Relaxed structures: Ga2AlSb3

Films of Ga2AlSb3 with (100) faces were cut to different thicknesses. Each has the bulk's composition, and bare surfaces. Indices refer to the conventional cell of the ordered crystal (Imm2). On the cubic axes of the simpler crystal in which Al and Ga aren't told apart, (100) is of the type {110}. The in-plane lattice was held at the bulk's, and all atoms relaxed.

The (100) surface of Ga2AlSb3 (Imm2), 4.4 Å film, relaxed in PBE (VASP):
12
Lattice="13.1962 0 0 0 6.21 0 0 0 15.1996" pbc="T T F"
Sb 2.193 4.422 6.213
Sb 6.598 4.408 6.185
Sb 11.003 4.422 6.213
Al 0 3.349 7.331
Ga 4.401 3.343 7.289
Ga 8.795 3.343 7.289
Ga 2.197 0.238 7.91
Al 6.598 0.244 7.868
Ga 10.999 0.238 7.91
Sb 0 1.303 9.015
Sb 4.405 1.317 8.986
Sb 8.791 1.317 8.986

The (100) surface of Ga2AlSb3 (Imm2), 6.6 Å film, relaxed in PBE (VASP):
18
Lattice="13.1962 0 0 0 6.21 0 0 0 17.3991" pbc="T T F"
Sb 2.2 4.704 6.236
Sb 6.598 4.684 6.237
Sb 10.996 4.704 6.236
Ga 4.393 3.345 6.942
Ga 8.803 3.345 6.942
Al 0 3.358 6.965
Sb 0 1.303 8.7
Sb 4.398 1.303 8.7
Sb 8.798 1.303 8.7
Ga 2.201 5.893 8.7
Al 6.598 5.886 8.7
Ga 10.995 5.893 8.7
Al 0 3.358 10.434
Ga 4.393 3.345 10.457
Ga 8.803 3.345 10.457
Sb 2.2 4.704 11.163
Sb 6.598 4.684 11.162
Sb 10.996 4.704 11.163

The (100) surface of Ga2AlSb3 (Imm2), 8.8 Å film, relaxed in PBE (VASP):
24
Lattice="13.1962 0 0 0 6.21 0 0 0 19.5987" pbc="T T F"
Sb 2.199 4.708 6.208
Sb 6.598 4.672 6.186
Sb 10.997 4.708 6.208
Ga 4.392 3.413 7.035
Ga 8.804 3.413 7.035
Al 0 3.435 7.066
Al 6.598 6.012 8.544
Ga 2.198 6.028 8.575
Ga 10.998 6.028 8.575
Sb 0 1.39 8.783
Sb 4.401 1.384 8.767
Sb 8.795 1.384 8.767
Sb 2.197 4.489 10.832
Sb 6.598 4.495 10.815
Sb 10.999 4.489 10.832
Ga 4.4 2.923 11.023
Ga 8.796 2.923 11.023
Al 0 2.907 11.055
Al 6.598 0.33 12.533
Ga 2.206 0.308 12.564
Ga 10.99 0.308 12.564
Sb 0 1.567 13.412
Sb 4.399 1.603 13.39
Sb 8.797 1.603 13.39
